Computed properties of Fe2MnCo5Al4 (I4/mmm)

Fe2MnCo5Al4 was derived from FeCo3Al2 (P4/mmm) by replacing 16.7% of the Co by Mn in an ordered pattern.

Method
We optimised the atoms and lattice with plane-wave r2SCAN, keeping the symmetry. For comparison we relaxed it with PBEsol and the machine-learned potential MACE-MPA-0.

Computing times, on virtual CPUs of a shared AMD EPYC server
Method | k-points | One run
r2SCAN | 8×8×8 | 3.6 min on 1 CPU
PBEsol | 8×8×8 | 2.1 min on 1 CPU
r2SCAN+rVV10 | 8×8×8 | 52 s on 2 CPUs
MACE-MPA-0 | n/a | under 1 s on 1 CPU
PBEsol+DMFT (w2dynamics) | 8×8×8 | not given
One run is the wall time to compute the 12-atom cell from scratch, at fixed geometry with those k-points, plus any analysis of its bands, orbitals and charges, which differs between methods. DMFT's k-points and times are for primitive cells, which can have fewer atoms, and one run covers its bands and all the iterations of its loop.

r2SCAN tends to overstate a metal's moments. The formation energy's elemental references include antiferromagnetic fcc Mn. Bulk Fe2MnCo5Al4 was computed with parallel spins. At its relaxed geometry under PBEsol, one antiparallel start ends within 15 meV per magnetic atom, so the true order is left open. That test may not hold for r2SCAN, which finds much larger moments.

Properties
Method | Formation energy (eV/atom) | Spin moment per atom (μB) | Volume per atom (Å³) | Bulk modulus (GPa)
r2SCAN | −0.372 | 1.24 | 11.89 | n/a
PBEsol | −0.320 | 0.92 | 11.37 | 187
MACE-MPA-0 | −0.342 | n/a | 11.91 | 165

It has no band gap in r2SCAN. Dynamical mean-field theory (PBEsol+DMFT in w2dynamics; U = 7.3 eV and J = 0.88 eV on Co d; U = 6.6 eV and J = 0.82 eV on Fe d; U = 6 eV and J = 0.76 eV on Mn d) describes the paramagnet at 600 K. Such results depend on U and J. The paramagnet is a bad metal, in which d electrons of Fe and Mn scatter too strongly to form quasiparticles, so it has no mass enhancement. It has unscreened d moments of up to 2.6 μB.

Stability
At 0 K, r2SCAN finds no imaginary vibration at the zone centre. Its r2SCAN energy of mixing from FeCo3Al2 and FeMn3Al2 in the P4/mmm structure is +25 meV/atom.

Structure
The crystal is tetragonal (I4/mmm). Its primitive cell in fractional coordinates:
a, b, c = 4.047, 4.047, 9.171 Å; α, β, γ = 102.75°, 102.75°, 90°
Al 0.1601 0.1601 0.3202
Al 0.6601 0.6601 0.3202
Al 0.3399 0.3399 0.6798
Al 0.8399 0.8399 0.6798
Fe 0 0 0
Fe 0.5 0.5 0
Mn 0.25 0.75 0.5
Co 0.75 0.25 0.5
Co 0.0791 0.5791 0.1583
Co 0.5781 0.0781 0.1562
Co 0.4209 0.9209 0.8417
Co 0.9219 0.4219 0.8438